Crystal record: Co2Cu2Ni (C2/m)

This crystal was modelled from Co4Ni (I4/m) by replacing 50% of the Co by Cu in an ordered pattern.

Structure relaxed by r2SCAN in our DFT code. Also run on that structure: optB88-vdW+SOC (VASP). Relaxed separately: the hybrid HSE06 (our DFT code) and PBEsol (our DFT code).

Computing times, on virtual CPUs of a shared AMD EPYC server
Method | k-points | One run
r2SCAN (our DFT code) | 11×11×11 | 2.3 min on 2 CPUs
PBEsol (our DFT code) | 11×11×11 | 2.9 min on 1 CPU
optB88-vdW+SOC (VASP) | 11×11×11 | not given
MS-PBEl (VASP) | 11×11×11 | not given
r2SCAN+rVV10 (our DFT code) | 11×11×11 | 70 s on 2 CPUs
HSE06 (our DFT code) | 9×9×9 | 2 min on 12 CPUs
PBEsol+DMFT (w2dynamics) | 12×12×12 | not given
One run is the wall time to compute the 5-atom cell from scratch, at fixed geometry with those k-points, plus any analysis of its bands, orbitals and charges, which differs between methods. DMFT's k-points and times are for primitive cells, which can have fewer atoms, and one run covers its bands and all the iterations of its loop.

r2SCAN tends to overstate a metal's moments. HSE06 tends to make a metal's bands too wide and its moments too large, so a GGA is often nearer to measurement. The density of states is a broadened average over interpolated bands, and can be 20% or more from the value at the Fermi level itself. The spins were started parallel, and another order may lie lower.

The crystal is monoclinic, C2/m (No. 12), with a = 7.786 Å, b = 3.528 Å, c = 5.484 Å, β = 133.0°. Its sites are Cu 4i (0.396, 0, 0.196); Co 4i (0.201, 0, 0.588); Ni 2a (0, 0, 0).

At 0 K, PBEsol finds no imaginary vibration at the zone centre. In r2SCAN it is unstable against its elements.

Property | r2SCAN | HSE06 | PBEsol | optB88-vdW+SOC
Formation energy (eV/atom) | 0.099 | −0.018 | 0.105 | n/a
Spin moment per atom (μB) | 0.87 | 0.99 | 0.76 | 0.73
Volume per atom (Å³) | 11.02 | 12.16 | 10.77 | n/a
Bulk modulus (GPa) | 187 | n/a | 204 | n/a
Density of states within 0.4 eV of E_F (states/eV per atom) | 0.73 | 0.32 | 0.99 | 1.02
Shear modulus (GPa) | 65 | n/a | 88 | n/a
Debye temperature from elasticity (K) | 400 | n/a | 461 | n/a

It has no band gap in r2SCAN. It has none in HSE06 either. The hybrid HSE12s in our DFT code has no result, as it relaxes the crystal to another structure. Dynamical mean-field theory (PBEsol+DMFT in w2dynamics; U = 7.3 eV and J = 0.88 eV on Co d; U = 8.5 eV and J = 0.93 eV on Ni d) describes the paramagnet at 600 K. Such results depend on U and J. The paramagnet is a metal whose quasiparticles are damped, so its mass enhancement is rough. It has a mass enhancement of 3.4 and unscreened d moments of up to 1.2 μB.